Relaxed structures: SnSi4C5

One point defect at a time was put into SnSi4C5: Si vacancy (site 2 of 4); Si vacancy (site 3 of 4); C interstitial. The perfect cell has 30 atoms. Its lattice was held, and the atoms relaxed.

A neutral C interstitial in SnSi4C5 (P3m1), 30-atom cell, spin-polarized, relaxed in PBE (VASP):
31
Lattice="0 5.5312 0 -4.7902 2.7656 0 0 0 13.1465" pbc="T T T"
C -3.179 1.835 1.787
C -4.77 4.571 1.764
C -1.554 4.611 1.764
Si -1.59 0.918 2.399
Si -3.132 3.692 2.354
Si -4.764 6.398 2.354
C -3.058 3.704 4.176
C -4.737 6.327 4.176
C -1.592 0.919 4.276
Sn -4.688 2.707 4.861
Sn -1.539 2.762 5.226
Sn -3.161 5.483 5.226
C -4.295 2.479 6.901
C -1.576 2.878 7.44
C -3.28 5.457 7.44
C -0.498 0.288 7.68
Si -3.024 1.746 7.968
Si -0.097 2.022 8.134
Si -1.8 4.604 8.134
C -3.222 1.86 9.873
C -0.048 1.919 10
C -1.686 4.613 10
Si -0.041 0.024 10.492
Si -1.656 2.79 10.585
Si -3.244 5.57 10.585
C -4.787 2.764 12.399
C -1.618 2.766 12.462
C -3.204 5.549 12.462
Si -0.008 1.831 13.03
Si -1.59 4.623 13.03
Si -3.204 1.85 13.054
